Crystal record: ZrTi3Cu4 (P4mm)

This crystal was modelled from ZrTi3Au4 (P4mm) by replacing Au by Cu.

Method
The geometry is from r2SCAN (our DFT code, 500 eV cutoff) under symmetry constraints. Values from PBEsol (our DFT code) and the machine-learned potential PET-MAD-S 1.6 follow a separate relaxation.

Computing times, on virtual CPUs of a shared AMD EPYC server
Method | k-points | One run
r2SCAN (our DFT code) | 8×8×6 | 94 s on 1 CPU
PBEsol (our DFT code) | 8×8×6 | 58 s on 1 CPU
r2SCAN+rVV10 (VASP) | 8×8×6 | not given
TM (VASP) | 8×8×6 | not given
HSE06 (our DFT code) | 7×7×5 | 1.7 min on 6 CPUs
HISS (our DFT code) | 7×7×5 | 92 s on 6 CPUs
PET-MAD-S 1.6 | n/a | under 1 s on 1 CPU
One run is the wall time to compute the 8-atom cell from scratch, at fixed geometry with those k-points, plus any analysis of its bands, orbitals and charges, which differs between methods.

The resistivity is only the part that phonons cause in a perfect, ordered crystal, by the Boltzmann equation with harmonic phonons and no thermal expansion. In tests, half of 74 compounds measured 1.1 to 2 times r2SCAN's value, or 1.2 to 2.1 times PBEsol's, in part from their defects. A quarter measured more, carbides often several times as much, and a few about a third less than was computed. The mean over directions is the inverse of the mean conductivity, and is near a polycrystal's value.

Structure
data_ZrTi3Cu4
_symmetry_space_group_name_H-M 'P4mm'
_symmetry_Int_Tables_number 99
_cell_length_a 4.454
_cell_length_b 4.454
_cell_length_c 6.02
_cell_angle_alpha 90
_cell_angle_beta 90
_cell_angle_gamma 90
loop_
_atom_site_label
_atom_site_fract_x
_atom_site_fract_y
_atom_site_fract_z
Ti1 0.5 0.5 0.9971
Ti2 0 0.5 0.2916
Zr1 0 0 0.9857
Cu1 0 0 0.5194
Cu2 0.5 0.5 0.5319
Cu3 0 0.5 0.7339

Properties
Method | Formation energy (eV/atom) | Volume per atom (Å³) | Resistivity from phonons at 300 K (mean over directions), in μΩ cm | Bulk modulus (GPa)
r2SCAN | −0.124 | 14.93 | 24.0 | n/a
PBEsol | −0.127 | 14.60 | 20.4 | 140
PET-MAD-S 1.6 | −0.125 | 14.98 | n/a | n/a

It has no band gap in r2SCAN. It has none in HSE06 or HISS either.

Stability
At 0 K, r2SCAN finds no imaginary vibration in a supercell of 144 atoms, though PET-MAD-S 1.6 finds a vibration that is very soft or unstable.